Relaxed structures: B6O

A uniaxial stress strained B6O along [1-100]. Positive strain is tensile. The atoms and the rest of the lattice relaxed, so that the only stress is the imposed one.

B6O (R-3m), relaxed in r2SCAN+rVV10 (VASP):
{"group": "R-3m", "cell": {"a": 5.374, "c": 12.261}, "sites": [["B", "18h", 0.017, 0.5085, 0.307], ["B", "18h", 0.1104, 0.2209, 0.8874], ["O", "6c", 0, 0, 0.3783]]}

B6O (R-3m), -1.6% uniaxial strain along [1-100], relaxed in PBEsol (VASP):
{"group": "C2/m", "cell": {"a": 8.728, "b": 5.39, "c": 5.112, "beta": 122.89}, "sites": [["B", "4i", 0.0011, 0, 0.6658], ["B", "4i", 0.2029, 0, 0.3265], ["B", "8j", 0.0616, 0.262, 0.2021], ["B", "8j", 0.1686, 0.1649, 0.9997], ["O", "4i", 0.1192, 0.5, 0.3748]]}

B6O (R-3m), -1.6% uniaxial strain along [1-100], relaxed in r2SCAN+rVV10 (VASP):
{"group": "C2/m", "cell": {"a": 8.728, "b": 5.392, "c": 5.112, "beta": 122.86}, "sites": [["B", "4i", 0.0012, 0, 0.6655], ["B", "4i", 0.2028, 0, 0.3261], ["B", "8j", 0.0614, 0.2617, 0.2019], ["B", "8j", 0.1687, 0.1651, 0.9996], ["O", "4i", 0.1191, 0.5, 0.375]]}

B6O (R-3m), -0.8% uniaxial strain along [1-100], relaxed in PBEsol (VASP):
{"group": "C2/m", "cell": {"a": 8.735, "b": 5.38, "c": 5.121, "beta": 122.47}, "sites": [["B", "4i", 0.0016, 0, 0.6663], ["B", "4i", 0.2023, 0, 0.3254], ["B", "8j", 0.0615, 0.2625, 0.2018], ["B", "8j", 0.1681, 0.1653, 0.9987], ["O", "4i", 0.1206, 0.5, 0.3765]]}

B6O (R-3m), -0.8% uniaxial strain along [1-100], relaxed in r2SCAN+rVV10 (VASP):
{"group": "C2/m", "cell": {"a": 8.736, "b": 5.383, "c": 5.122, "beta": 122.44}, "sites": [["B", "4i", 0.0017, 0, 0.666], ["B", "4i", 0.2022, 0, 0.325], ["B", "8j", 0.0613, 0.2623, 0.2017], ["B", "8j", 0.1683, 0.1654, 0.9987], ["O", "4i", 0.1204, 0.5, 0.3767]]}

B6O (R-3m), +0.8% uniaxial strain along [1-100], relaxed in PBEsol (VASP):
{"group": "C2/m", "cell": {"a": 8.749, "b": 5.361, "c": 5.139, "beta": 121.62}, "sites": [["B", "4i", 0.0026, 0, 0.6672], ["B", "4i", 0.201, 0, 0.3233], ["B", "8j", 0.0612, 0.2635, 0.2015], ["B", "8j", 0.1673, 0.1659, 0.997], ["O", "4i", 0.1231, 0.5, 0.3797]]}

B6O (R-3m), +0.8% uniaxial strain along [1-100], relaxed in r2SCAN+rVV10 (VASP):
{"group": "C2/m", "cell": {"a": 8.751, "b": 5.365, "c": 5.141, "beta": 121.59}, "sites": [["B", "4i", 0.0027, 0, 0.6669], ["B", "4i", 0.2009, 0, 0.3229], ["B", "8j", 0.0611, 0.2632, 0.2014], ["B", "8j", 0.1675, 0.166, 0.997], ["O", "4i", 0.1229, 0.5, 0.3798]]}

B6O (R-3m), +1.6% uniaxial strain along [1-100], relaxed in PBEsol (VASP):
{"group": "C2/m", "cell": {"a": 8.756, "b": 5.352, "c": 5.149, "beta": 121.19}, "sites": [["B", "4i", 0.0031, 0, 0.6676], ["B", "4i", 0.2004, 0, 0.3223], ["B", "8j", 0.0611, 0.264, 0.2013], ["B", "8j", 0.1669, 0.1661, 0.9962], ["O", "4i", 0.1243, 0.5, 0.3811]]}

B6O (R-3m), +1.6% uniaxial strain along [1-100], relaxed in PBEsol+D3(BJ) (GPAW):
{"group": "C2/m", "cell": {"a": 8.705, "b": 5.328, "c": 5.121, "beta": 121.11}, "sites": [["B", "4i", 0.0031, 0, 0.6676], ["B", "4i", 0.2006, 0, 0.3223], ["B", "8j", 0.0611, 0.2642, 0.2016], ["B", "8j", 0.1669, 0.1662, 0.9961], ["O", "4i", 0.1234, 0.5, 0.3822]]}

B6O (R-3m), +1.6% uniaxial strain along [1-100], relaxed in r2SCAN+rVV10 (VASP):
{"group": "C2/m", "cell": {"a": 8.758, "b": 5.356, "c": 5.151, "beta": 121.18}, "sites": [["B", "4i", 0.0031, 0, 0.6673], ["B", "4i", 0.2003, 0, 0.3218], ["B", "8j", 0.061, 0.2637, 0.2013], ["B", "8j", 0.1671, 0.1663, 0.9962], ["O", "4i", 0.1241, 0.5, 0.3812]]}

B6O (R-3m), +1.6% uniaxial strain along [1-100], other dimensions held, relaxed in PBEsol (VASP):
{"group": "C2/m", "cell": {"a": 8.76, "b": 5.371, "c": 5.16, "beta": 121.3}, "sites": [["B", "4i", 0.003, 0, 0.6676], ["B", "4i", 0.2007, 0, 0.3226], ["B", "8j", 0.0612, 0.2637, 0.2012], ["B", "8j", 0.1671, 0.1658, 0.9965], ["O", "4i", 0.1241, 0.5, 0.3799]]}

B6O (R-3m), +1.6% uniaxial strain along [1-100], other dimensions held, relaxed in r2SCAN+rVV10 (VASP):
{"group": "C2/m", "cell": {"a": 8.761, "b": 5.374, "c": 5.161, "beta": 121.27}, "sites": [["B", "4i", 0.0031, 0, 0.6673], ["B", "4i", 0.2005, 0, 0.3222], ["B", "8j", 0.0611, 0.2634, 0.2011], ["B", "8j", 0.1673, 0.166, 0.9965], ["O", "4i", 0.1239, 0.5, 0.3801]]}
